MgCo2Cd (P4/mmm)

MgCo2Cd was modelled from MgCo2Sn (P4/mmm) by replacing Sn by Cd.

Method
PBEsol: plane-wave DFT (VASP), gave the structure
MACE-MPA-0: machine-learned potential, relaxed for itself
mBEEF: meta-GGA DFT (VASP), relaxed for itself

Computing times, on virtual CPUs of a shared Intel Xeon server
Method | k-points | One run
PBEsol (VASP) | 10×10×13 | 2.8 min on 1 CPU
mBEEF (VASP) | 10×10×13 | 2.7 min on 6 CPUs
MACE-MPA-0 | n/a | under 1 s on 1 CPU
One run is the wall time to compute the 4-atom cell from scratch, at fixed geometry with those k-points, plus any analysis of its bands, orbitals and charges, which differs between methods.

The cell's proportions changed by 34% as it relaxed. A machine-learned potential finds that this structure, once disturbed, distorts and gains at least 57 meV per atom. mBEEF is a meta-GGA that was fitted to molecules, solids and adsorption together. The density of states is a broadened average over interpolated bands, and can be 20% or more from the value at the Fermi level itself. Bulk MgCo2Cd was computed with parallel spins. At its relaxed geometry under PBEsol, the lower of two antiparallel starts ends about 15 meV per magnetic atom lower, so the moment, gap and stability given are not the ground state's.

Structure
data_MgCo2Cd
_symmetry_space_group_name_H-M 'P4/mmm'
_symmetry_Int_Tables_number 123
_cell_length_a 3.816
_cell_length_b 3.816
_cell_length_c 3.862
_cell_angle_alpha 90
_cell_angle_beta 90
_cell_angle_gamma 90
loop_
_atom_site_label
_atom_site_fract_x
_atom_site_fract_y
_atom_site_fract_z
Mg1 0 0 0
Co1 0 0.5 0.5
Cd1 0.5 0.5 0

Properties
Property | Method and value
Formation energy (eV/atom) | PBEsol gives 0.282, MACE-MPA-0 gives 0.263
Spin moment per atom (μB) | PBEsol gives 0.59, mBEEF gives 0.81
Volume per atom (Å³) | PBEsol gives 14.06, MACE-MPA-0 gives 14.94
Bulk modulus (GPa) | PBEsol gives 115, MACE-MPA-0 gives 98
Density of states at E_F (states/eV per atom) | PBEsol gives 1.52, mBEEF gives 0.45
Shear modulus (GPa) | PBEsol gives 41, MACE-MPA-0 gives 42

It has no band gap in PBEsol, and the states at the Fermi level are mainly Co d.

Stability
At 0 K, PBEsol finds it unstable in this magnetic order. In PBEsol it is unstable against its elements.